Hf3MoSe5Te3 (P3m1)

This crystal was built from Hf3TiSe5Te3 (P3m1; itself made from HfSe2 by substitution) by replacing Ti by Mo.

How was it computed?
Our DFT code relaxed the cell in r2SCAN+rVV10, with our DFT code's soft PAW datasets, plane waves to 500 eV, Gaussian smearing of 0.1 eV. That geometry also served for the hybrid HSE06 (our DFT code). A copy was also relaxed with rVV10 (our DFT code).

Computing times, on virtual CPUs of a shared AMD EPYC server
Method | k-points | One run
r2SCAN+rVV10 (our DFT code) | 10×10×1 | 76 s on 2 CPUs
rVV10 (our DFT code) | 10×10×1 | 48 s on 1 CPU
MN15-L (VASP) | 10×10×1 | not given
MS2 (VASP) | 10×10×1 | not given
HISS+SOC (our DFT code) | 10×10×1 | 9.6 min on 16 CPUs
HSE06 (our DFT code) | 10×10×1 | 1.7 min on 8 CPUs
PBEsol+DMFT (w2dynamics) | 10×10×2 | not given
One run is the wall time to compute the 12-atom cell from scratch, at fixed geometry with those k-points, plus any analysis of its bands, orbitals and charges, which differs between methods. DMFT's k-points and times are for primitive cells, which can have fewer atoms, and one run covers its bands and all the iterations of its loop.

A machine-learned potential finds that this structure, once disturbed, distorts and gains at least 43 meV per atom. HSE06 tends to make a metal's bands too wide and its moments too large, so a GGA is often nearer to measurement. The density of states is a broadened average over interpolated bands, and can be 20% or more from the value at the Fermi level itself.

Where are the atoms?
Trigonal, P3m1 (No. 156), with a = 3.730 Å, c = 25.683 Å
Mo 1a (0, 0, 0.4972)
Se 1b (1/3, 2/3, 0.0555), 1c (2/3, 1/3, 0.4419), 1c (2/3, 1/3, 0.6910), 1c (2/3, 1/3, 0.9333), 1b (1/3, 2/3, 0.8132)
Te 1c (2/3, 1/3, 0.1797), 1b (1/3, 2/3, 0.3241), 1b (1/3, 2/3, 0.5659)
Hf 1a (0, 0, 0.9943), 1a (0, 0, 0.2518), 1a (0, 0, 0.7523)

What does the calculation predict?
Formation energy (eV/atom): r2SCAN+rVV10 gives −1.045, rVV10 gives −0.837
Volume per atom (Å³): r2SCAN+rVV10 gives 25.79, rVV10 gives 26.46
Bulk modulus (GPa): rVV10 gives 35
Density of states within 0.4 eV of E_F (states/eV per atom): r2SCAN+rVV10 gives 0.35, HSE06 gives 0.24, rVV10 gives 0.43

It has no band gap in r2SCAN+rVV10, and the states at the Fermi level are mainly Mo d and Hf d. It has none in HISS+SOC or HSE06 either. Dynamical mean-field theory (PBEsol+DMFT in w2dynamics; U = 3.2 eV and J = 0.53 eV on Mo d; a static U of 3 eV on Se p and 2 eV on Te p) describes the paramagnet at 600 K. Such results depend on U and J, and some true Mott insulators stay metals. The paramagnet is a Fermi liquid. It has a mass enhancement of 1.2 and no large unscreened d moment.

What is known of its stability?
At 0 K, r2SCAN+rVV10 finds no imaginary vibration at the zone centre.